Relaxed structures: Ge2Si5

In Ge2Si5, one Si atom in 30 (site 3 of 10) was replaced by B, Ga or As. All runs used one cell of 42 atoms, in which the atoms and the lattice relaxed.

B substituting for Si (site 3 of 10) in Ge2Si5 (R3m), 1 in 30, relaxed in PBEsol (GPAW):
42
Lattice="0 6.6962 0.0034 -5.7988 3.3481 0.0017 0 -2.2207 22.0609" pbc="T T T"
Si -1.946 1.111 0.75
Si -3.866 4.482 0.753
Si -5.785 7.807 0.753
Si -3.866 2.243 1.515
Si -0.008 2.23 1.515
Si -1.925 5.578 1.516
Ge -3.866 2.239 3.926
Ge -0.005 2.233 3.925
Ge -1.928 5.581 3.927
Si -3.866 6.697 4.748
Si -5.798 3.351 4.759
Si -1.934 3.351 4.759
Si -5.797 3.353 7.11
Si -1.935 3.353 7.11
Si -3.866 6.697 7.103
Si -1.934 1.118 7.872
Si -3.866 4.469 7.89
Si -5.798 7.814 7.875
Si -1.934 1.119 10.231
Si -5.798 7.815 10.234
Si -3.866 4.468 10.255
Si -3.866 2.227 11.007
Si -0.008 2.239 11.007
Si -1.925 5.587 11.009
Ge -3.866 2.227 13.41
Ge -0.011 2.245 13.41
Ge -1.922 5.593 13.412
Ge -5.781 3.364 14.331
Ge -1.95 3.364 14.331
Ge -3.866 6.682 14.332
Si -5.596 3.475 16.736
Si -2.136 3.475 16.736
Si -3.866 6.471 16.738
Si -1.933 1.124 17.306
B -3.866 4.472 17.339
Si 0 4.472 17.307
Si -3.866 4.476 19.394
Si -1.933 1.128 19.647
Si 0 4.477 19.649
Ge -3.866 2.295 20.405
Ge -5.754 5.565 20.405
Ge -1.978 5.565 20.405

Ga substituting for Si (site 3 of 10) in Ge2Si5 (R3m), 1 in 30, relaxed in PBEsol (GPAW):
42
Lattice="0 6.7577 0.0025 -5.8518 3.3788 0.0013 0 -2.2442 22.2422" pbc="T T T"
Si -1.943 1.132 0.838
Si -3.901 4.498 0.838
Si -0.008 4.511 0.839
Si -3.901 2.249 1.585
Si -5.847 5.635 1.586
Si -1.955 5.635 1.586
Ge -3.901 2.253 3.999
Ge -5.849 5.634 4
Ge -1.954 5.634 4
Si -0.001 0.001 4.808
Si -1.95 3.38 4.809
Si -3.901 6.76 4.818
Si -0.001 0.002 7.162
Si -1.949 3.381 7.164
Si -3.901 6.762 7.17
Si -1.95 1.129 7.925
Si -3.901 4.506 7.916
Si -0.001 4.508 7.927
Si -1.95 1.129 10.289
Si -3.901 4.507 10.274
Si 0 4.508 10.29
Si -3.901 2.26 11.039
Si -5.846 5.631 11.039
Si -1.956 5.631 11.039
Ge -3.901 2.27 13.444
Ge -5.84 5.629 13.444
Ge -1.962 5.629 13.444
Ge -0.016 -0.005 14.341
Ge -1.935 3.374 14.342
Ge -3.901 6.779 14.344
Si -0.036 -0.013 16.739
Si -1.915 3.366 16.74
Si -3.901 6.807 16.742
Si -1.95 1.133 17.467
Ga -3.901 4.511 17.47
Si 0 4.512 17.468
Si -1.95 1.135 19.836
Si 0 4.514 19.837
Si -3.901 4.515 19.878
Ge -3.901 2.262 20.666
Ge -5.851 5.64 20.669
Ge -1.951 5.64 20.669

As substituting for Si (site 3 of 10) in Ge2Si5 (R3m), 1 in 30, relaxed in PBEsol (GPAW):
42
Lattice="0 6.7604 -0.0005 -5.8485 3.3802 -0.0003 0 -2.2553 22.1957" pbc="T T T"
Si -1.953 1.124 0.834
Si -3.899 4.511 0.834
Si -5.845 7.885 0.834
Si -3.899 2.254 1.577
Si -0.001 2.254 1.579
Si -1.949 5.634 1.579
Ge -3.899 2.254 3.988
Ge -0.001 2.252 3.988
Ge -1.949 5.632 3.988
Si 0 0.001 4.801
Si -1.95 3.381 4.801
Si -3.899 6.761 4.798
Si -1.95 3.38 7.15
Si -3.899 6.761 7.149
Si 0 0 7.15
Si -1.95 1.128 7.904
Si -3.899 4.508 7.903
Si 0 4.508 7.904
Si -1.949 1.126 10.261
Si -3.899 4.506 10.262
Si 0 4.506 10.26
Si -3.899 2.253 11.01
Si -0.001 2.254 11.011
Si -1.949 5.634 11.011
Ge -3.899 2.248 13.416
Ge -0.001 2.252 13.415
Ge -1.948 5.632 13.415
Ge -5.844 3.38 14.286
Ge -1.954 3.38 14.286
Ge -3.899 6.754 14.288
Si -0.063 -0.04 16.676
Si -1.886 3.34 16.676
Si -3.899 6.837 16.68
As -3.899 4.509 17.441
Si -1.943 1.126 17.475
Si -0.007 4.506 17.475
Si -1.948 1.122 19.811
Si -0.001 4.502 19.81
Si -3.899 4.504 19.861
Ge -3.899 2.238 20.618
Ge -0.01 2.257 20.62
Ge -1.939 5.637 20.62
